Relaxed structures: In2PSb

Biaxial strain was applied to In2PSb in the (11-20) plane. Positive strain is tensile. Indices refer to the conventional cell of the ordered crystal (R3m). On the cubic axes of the simpler crystal in which P and Sb aren't told apart, (11-20) is of the type {110}. The atoms and the rest of the lattice relaxed, so that the only stress is the imposed one.

In2PSb (R3m), -0.8% biaxial strain in the (11-20) plane, relaxed in PBEsol (VASP):
{"group": "Cm", "cell": {"a": 7.524, "b": 4.406, "c": 7.563, "beta": 109.37}, "sites": [["In", "2a", 0.0084, 0.5, 0.5224], ["In", "2a", 0.4935, 0.5, 0.9785], ["P", "2a", 0.1253, 0.5, 0.8776], ["Sb", "2a", 0.1227, 0, 0.3715]]}

In2PSb (R3m), +0.8% biaxial strain in the (11-20) plane, relaxed in PBEsol (VASP):
{"group": "Cm", "cell": {"a": 7.645, "b": 4.353, "c": 7.685, "beta": 109.37}, "sites": [["In", "2a", 0.0068, 0.5, 0.5233], ["In", "2a", 0.4928, 0.5, 0.9799], ["P", "2a", 0.1259, 0.5, 0.8758], ["Sb", "2a", 0.1246, 0, 0.3709]]}

In2PSb (R3m), +1.6% biaxial strain in the (11-20) plane, relaxed in PBEsol (VASP):
{"group": "Cm", "cell": {"a": 7.706, "b": 4.329, "c": 7.746, "beta": 109.37}, "sites": [["In", "2a", 0.006, 0.5, 0.5238], ["In", "2a", 0.4926, 0.5, 0.9804], ["P", "2a", 0.1261, 0.5, 0.8751], ["Sb", "2a", 0.1253, 0, 0.3707]]}

In2PSb (R3m), +1.6% biaxial strain in the (11-20) plane, other dimensions held, relaxed in PBEsol (VASP):
{"group": "Cm", "cell": {"a": 7.706, "b": 4.379, "c": 7.746, "beta": 109.37}, "sites": [["In", "2a", 0.0065, 0.5, 0.5232], ["In", "2a", 0.493, 0.5, 0.9802], ["P", "2a", 0.1257, 0.5, 0.8752], ["Sb", "2a", 0.1248, 0, 0.3714]]}
